Magnetic moments of CoMnP2O8 (P21/m)

The starting structure is Materials Project mp-775270.

VASP relaxed the atoms and the lattice in PBE+U, with PBE PAW potentials (O, P, Mn_pv, Co), a 520 eV cutoff, Gaussian smearing of 0.05 eV, U = 3.9 eV on Mn d, U = 3.32 eV on Co d and 5×4×3 k-points along the computed cell's own vectors. r2SCAN was run once at that geometry, with no U, from the same starting spins. The spins are collinear and spin–orbit coupling is left out, so no moment has an orbital part. An atom's moment is the part within a sphere round it, so the atoms' moments needn't add up to the cell's. In a test, such moments on V to Ni lay typically 0.2 to 0.4 μB from measured ordered moments. In a test, a search of spin orders like the one below ended with antiparallel spins for three in four known antiferromagnets, and with parallel ones for seven in eight ferromagnets.

Computing times, on virtual CPUs of a shared Intel Xeon server
Method | k-points | Work | Runs | Total CPU time
PBE+U (VASP) | 5×4×3 | 1 cell of 24 atoms, relaxed | 15 | 12 h
r2SCAN (VASP) | 5×4×3 | 1 cell of 24 atoms, fixed geometry | 1 | 73 min
A total includes any relaxation, mostly from another method's geometry, and further runs for band edges, spin states, other properties or references, whose cells and meshes can differ.

The PBE+U formation energy is against the pure elements, each relaxed by the same method but with no U on Mn or Co. It includes the fitted corrections of Wang et al. (2021) that the Materials Project uses: −0.687 eV for each O, −1.668 eV for each Mn and −1.638 eV for each Co. In a test on known compounds, such values lay typically 0.05 eV per atom from measured enthalpies, and over 0.18 in one case of ten. It doesn't show whether the crystal is stable against other compounds.

The crystal is monoclinic, P21/m (No. 11), with a = 4.861 Å, b = 5.978 Å, c = 9.752 Å, β = 90.4°. These and the sites are of the conventional cell, and the computed one has 24 atoms.

Element | Site | Position | Spin moment in PBE+U (μB) | Spin moment in r2SCAN (μB)
O | 2e | 0.6500, 1/4, 0.0592 | −0.04 | −0.02
O | 2e | 0.2885, 1/4, 0.8744 | −0.16 | −0.17
O | 4f | 0.2486, 0.5481, 0.1660 | −0.07 | −0.06
O | 4f | 0.7471, 0.0462, 0.3343 | −0.08 | −0.07
O | 2e | 0.2096, 1/4, 0.3791 | −0.04 | −0.01
O | 2e | 0.1453, 3/4, 0.4406 | −0.21 | −0.22
P | 2e | 0.4004, 3/4, 0.0966 | 0.00 | 0.01
P | 2e | 0.1051, 3/4, 0.5985 | 0.00 | 0.00
Mn | 2e | 0.4246, 1/4, 0.2192 | 3.86 | 3.72
Co | 2e | 0.0507, 1/4, 0.7222 | −3.11 | −3.07

Property | Method and value
Net spin moment of the 24-atom cell | PBE+U gives 0.00 μB, r2SCAN gives 0.00 μB
Formation energy | PBE+U gives −2.259 eV/atom
Volume | PBE+U gives 11.81 Å³ per atom

In PBE+U the state given has antiparallel spins that cancel, and a gap at the computed k-points. Its spins started with sizes of 5 μB on Mn and 4 μB on Co. The crystal was first relaxed from a start with parallel spins, and two other patterns of signs were then tried at that geometry. The lower lay 31 meV per atom of Co or Mn below the first state, so it was relaxed in its turn and is the one given. The first had parallel spins, with a net moment of 16.00 μB for this cell. An order that wasn't tried may lie lower. The same was done from low starting moments on Co, which ended 24 meV per atom higher, with up to 2.0 μB on Co. The relaxation kept the symmetry of the atoms and their starting spins. Any distortions of under 0.02 Å were then averaged out.